Relaxed structures: TaSSe

Sheets with different numbers of (0001) layers were taken from layered TaSSe, stacked as in the bulk. Each sheet stands free in vacuum, and its atoms and in-plane lattice relaxed.

A sheet of TaSSe (P63mc), 1 layer, relaxed in PBE+D3(BJ) (VASP):
3
Lattice="3.3751 0 0 -1.6876 2.923 0 0 0 16.2463" pbc="T T F"
Se 1.688 0.974 6.501
Ta 0 1.949 8.231
S 1.688 0.974 9.744

A sheet of TaSSe (P63mc), 2 layers, relaxed in PBE+D3(BJ) (VASP):
6
Lattice="3.3688 0 0 -1.6844 2.9174 0 0 0 22.4314" pbc="T T F"
Se 1.684 0.972 6.489
Ta 0 1.945 8.223
S 1.684 0.972 9.734
Se 0 1.945 12.696
Ta 1.684 0.972 14.423
S 0 1.945 15.942

A sheet of TaSSe (P63mc), 3 layers, relaxed in PBE+D3(BJ) (VASP):
9
Lattice="3.3666 0 0 -1.6833 2.9156 0 0 0 28.6164" pbc="T T F"
Se 1.683 0.972 6.484
Ta 0 1.944 8.219
S 1.683 0.972 9.732
Se 0 1.944 12.686
Ta 1.683 0.972 14.414
S 0 1.944 15.93
Se 1.683 0.972 18.884
Ta 0 1.944 20.611
S 1.683 0.972 22.132
